Relaxed structures: CdZn2O3

One point defect at a time was put into CdZn2O3: O vacancy (next to 1 Cd and 3 Zn); Zn vacancy (site 2 of 2); Cd vacancy. The perfect cell has 36 atoms. Its lattice was held, and the atoms relaxed.

A neutral Zn vacancy (site 2 of 2) in CdZn2O3 (P63mc), 36-atom cell, spin-polarized, relaxed in PBEsol (VASP):
{"group": "P31m", "cell": {"a": 5.758, "c": 16.553}, "sites": [["Cd", "1a", 0, 0, 0.3331], ["Cd", "2b", "1/3", "2/3", 0.339], ["Cd", "3c", 0, 0.3343, 0.8392], ["O", "1a", 0, 0, 0.1372], ["O", "1a", 0, 0, 0.4675], ["O", "1a", 0, 0, 0.7803], ["O", "2b", "1/3", "2/3", 0.1274], ["O", "2b", "1/3", "2/3", 0.4713], ["O", "2b", "1/3", "2/3", 0.7771], ["O", "3c", 0, 0.3315, 0.6246], ["O", "3c", 0, 0.3394, 0.2793], ["O", "3c", 0, 0.3988, 0.9652], ["Zn", "1a", 0, 0, 0.6627], ["Zn", "2b", "1/3", "2/3", 0.009], ["Zn", "2b", "1/3", "2/3", 0.6608], ["Zn", "3c", 0, 0.328, 0.1604], ["Zn", "3c", 0, 0.3305, 0.5062]]}

A neutral Cd vacancy in CdZn2O3 (P63mc), 36-atom cell, spin-polarized, relaxed in PBEsol (VASP):
{"group": "P31m", "cell": {"a": 5.758, "c": 16.553}, "sites": [["Cd", "2b", "1/3", "2/3", 0.3351], ["Cd", "3c", 0, 0.3305, 0.8365], ["O", "1a", 0, 0, 0.1244], ["O", "1a", 0, 0, 0.484], ["O", "1a", 0, 0, 0.7752], ["O", "2b", "1/3", "2/3", 0.1263], ["O", "2b", "1/3", "2/3", 0.4695], ["O", "2b", "1/3", "2/3", 0.7785], ["O", "3c", 0, 0.3281, 0.2805], ["O", "3c", 0, 0.3339, 0.9697], ["O", "3c", 0, 0.3381, 0.6252], ["Zn", "1a", 0, 0, 0.0062], ["Zn", "1a", 0, 0, 0.6559], ["Zn", "2b", "1/3", "2/3", 0.0078], ["Zn", "2b", "1/3", "2/3", 0.6604], ["Zn", "3c", 0, 0.3291, 0.1656], ["Zn", "3c", 0, 0.3307, 0.5036]]}
